Relaxed structures: In2AlAs2Sb

A uniaxial stress strained In2AlAs2Sb along [001]. Positive strain is tensile. Indices refer to the conventional cell of the ordered crystal (Imm2). On the tetragonal axes of the simpler crystal in which Al and In aren't told apart, [001] is of the type <001>. The atoms and the rest of the lattice relaxed, so that the only stress is the imposed one.

In2AlAs2Sb (Imm2), relaxed in optB88-vdW (VASP):
{"group": "Imm2", "cell": {"a": 4.352, "b": 4.389, "c": 18.552}, "sites": [["Al", "2b", 0, 0.5, 0.9089], ["As", "2a", 0, 0, 0.3378], ["As", "2a", 0, 0, 0.6703], ["In", "2b", 0, 0.5, 0.254], ["In", "2b", 0, 0.5, 0.5875], ["Sb", "2a", 0, 0, 0.9915]]}

In2AlAs2Sb (Imm2), relaxed in r2SCAN+rVV10 (VASP):
{"group": "Imm2", "cell": {"a": 4.298, "b": 4.33, "c": 18.298}, "sites": [["Al", "2b", 0, 0.5, 0.9086], ["As", "2a", 0, 0, 0.3375], ["As", "2a", 0, 0, 0.6705], ["In", "2b", 0, 0.5, 0.2538], ["In", "2b", 0, 0.5, 0.5879], ["Sb", "2a", 0, 0, 0.9918]]}

In2AlAs2Sb (Imm2), -1.2% uniaxial strain along [001], relaxed in r2SCAN (VASP):
{"group": "Imm2", "cell": {"a": 4.33, "b": 4.362, "c": 18.147}, "sites": [["Al", "2b", 0, 0.5, 0.9085], ["As", "2a", 0, 0, 0.3376], ["As", "2a", 0, 0, 0.6705], ["In", "2b", 0, 0.5, 0.2539], ["In", "2b", 0, 0.5, 0.5879], ["Sb", "2a", 0, 0, 0.9917]]}

In2AlAs2Sb (Imm2), -1.2% uniaxial strain along [001], relaxed in LDA (GPAW):
{"group": "Imm2", "cell": {"a": 4.276, "b": 4.299, "c": 17.835}, "sites": [["Al", "2a", 0, 0, 0.9087], ["As", "2b", 0, 0.5, 0.3371], ["As", "2b", 0, 0.5, 0.6704], ["In", "2a", 0, 0, 0.2536], ["In", "2a", 0, 0, 0.5878], ["Sb", "2b", 0, 0.5, 0.9922]]}

In2AlAs2Sb (Imm2), -1.2% uniaxial strain along [001], relaxed in PBE (CP2K):
{"group": "Imm2", "cell": {"a": 4.382, "b": 4.419, "c": 18.379}, "sites": [["Al", "2a", 0, 0, 0.9087], ["As", "2b", 0, 0.5, 0.338], ["As", "2b", 0, 0.5, 0.6704], ["In", "2a", 0, 0, 0.2542], ["In", "2a", 0, 0, 0.5877], ["Sb", "2b", 0, 0.5, 0.9911]]}

In2AlAs2Sb (Imm2), +1.2% uniaxial strain along [001], relaxed in r2SCAN (VASP):
{"group": "Imm2", "cell": {"a": 4.295, "b": 4.326, "c": 18.588}, "sites": [["Al", "2b", 0, 0.5, 0.9087], ["As", "2a", 0, 0, 0.3375], ["As", "2a", 0, 0, 0.6704], ["In", "2b", 0, 0.5, 0.2537], ["In", "2b", 0, 0.5, 0.5877], ["Sb", "2a", 0, 0, 0.9919]]}

In2AlAs2Sb (Imm2), +1.2% uniaxial strain along [001], relaxed in LDA (GPAW):
{"group": "Imm2", "cell": {"a": 4.239, "b": 4.264, "c": 18.268}, "sites": [["Al", "2a", 0, 0, 0.909], ["As", "2b", 0, 0.5, 0.337], ["As", "2b", 0, 0.5, 0.6703], ["In", "2a", 0, 0, 0.2535], ["In", "2a", 0, 0, 0.5878], ["Sb", "2b", 0, 0.5, 0.9925]]}

In2AlAs2Sb (Imm2), +1.2% uniaxial strain along [001], relaxed in PBE (CP2K):
{"group": "Imm2", "cell": {"a": 4.348, "b": 4.384, "c": 18.826}, "sites": [["Al", "2a", 0, 0, 0.9089], ["As", "2b", 0, 0.5, 0.3379], ["As", "2b", 0, 0.5, 0.6703], ["In", "2a", 0, 0, 0.2541], ["In", "2a", 0, 0, 0.5876], ["Sb", "2b", 0, 0.5, 0.9913]]}

In2AlAs2Sb (Imm2), +2.4% uniaxial strain along [001], relaxed in r2SCAN (VASP):
{"group": "Imm2", "cell": {"a": 4.279, "b": 4.309, "c": 18.808}, "sites": [["Al", "2b", 0, 0.5, 0.9088], ["As", "2a", 0, 0, 0.3375], ["As", "2a", 0, 0, 0.6703], ["In", "2b", 0, 0.5, 0.2537], ["In", "2b", 0, 0.5, 0.5877], ["Sb", "2a", 0, 0, 0.992]]}

In2AlAs2Sb (Imm2), +2.4% uniaxial strain along [001], relaxed in LDA (GPAW):
{"group": "Imm2", "cell": {"a": 4.221, "b": 4.249, "c": 18.485}, "sites": [["Al", "2b", 0, 0.5, 0.9091], ["As", "2a", 0, 0, 0.3369], ["As", "2a", 0, 0, 0.6702], ["In", "2b", 0, 0.5, 0.2535], ["In", "2b", 0, 0.5, 0.5878], ["Sb", "2a", 0, 0, 0.9926]]}

In2AlAs2Sb (Imm2), +2.4% uniaxial strain along [001], relaxed in optB88-vdW (VASP):
{"group": "Imm2", "cell": {"a": 4.318, "b": 4.354, "c": 18.997}, "sites": [["Al", "2b", 0, 0.5, 0.9091], ["As", "2a", 0, 0, 0.3378], ["As", "2a", 0, 0, 0.6702], ["In", "2b", 0, 0.5, 0.2539], ["In", "2b", 0, 0.5, 0.5874], ["Sb", "2a", 0, 0, 0.9917]]}

In2AlAs2Sb (Imm2), +2.4% uniaxial strain along [001], relaxed in r2SCAN+rVV10 (VASP):
{"group": "Imm2", "cell": {"a": 4.264, "b": 4.295, "c": 18.738}, "sites": [["Al", "2b", 0, 0.5, 0.9088], ["As", "2a", 0, 0, 0.3374], ["As", "2a", 0, 0, 0.6704], ["In", "2b", 0, 0.5, 0.2537], ["In", "2b", 0, 0.5, 0.5878], ["Sb", "2a", 0, 0, 0.992]]}

In2AlAs2Sb (Imm2), +2.4% uniaxial strain along [001], relaxed in PBE (CP2K):
{"group": "Imm2", "cell": {"a": 4.331, "b": 4.367, "c": 19.049}, "sites": [["Al", "2a", 0, 0, 0.909], ["As", "2b", 0, 0.5, 0.3378], ["As", "2b", 0, 0.5, 0.6702], ["In", "2a", 0, 0, 0.254], ["In", "2a", 0, 0, 0.5875], ["Sb", "2b", 0, 0.5, 0.9914]]}

In2AlAs2Sb (Imm2), +2.4% uniaxial strain along [001], other dimensions held, relaxed in r2SCAN (VASP):
{"group": "Imm2", "cell": {"a": 4.312, "b": 4.344, "c": 18.808}, "sites": [["Al", "2a", 0, 0, 0.9089], ["As", "2b", 0, 0.5, 0.3374], ["As", "2b", 0, 0.5, 0.6703], ["In", "2a", 0, 0, 0.2537], ["In", "2a", 0, 0, 0.5877], ["Sb", "2b", 0, 0.5, 0.992]]}

In2AlAs2Sb (Imm2), +2.4% uniaxial strain along [001], other dimensions held, relaxed in LDA (GPAW):
{"group": "Imm2", "cell": {"a": 4.258, "b": 4.281, "c": 18.485}, "sites": [["Al", "2a", 0, 0, 0.9091], ["As", "2b", 0, 0.5, 0.3369], ["As", "2b", 0, 0.5, 0.6702], ["In", "2a", 0, 0, 0.2534], ["In", "2a", 0, 0, 0.5878], ["Sb", "2b", 0, 0.5, 0.9926]]}

In2AlAs2Sb (Imm2), +2.4% uniaxial strain along [001], other dimensions held, relaxed in PBE (CP2K):
{"group": "Imm2", "cell": {"a": 4.365, "b": 4.401, "c": 19.049}, "sites": [["Al", "2a", 0, 0, 0.909], ["As", "2b", 0, 0.5, 0.3378], ["As", "2b", 0, 0.5, 0.6702], ["In", "2a", 0, 0, 0.254], ["In", "2a", 0, 0, 0.5875], ["Sb", "2b", 0, 0.5, 0.9914]]}
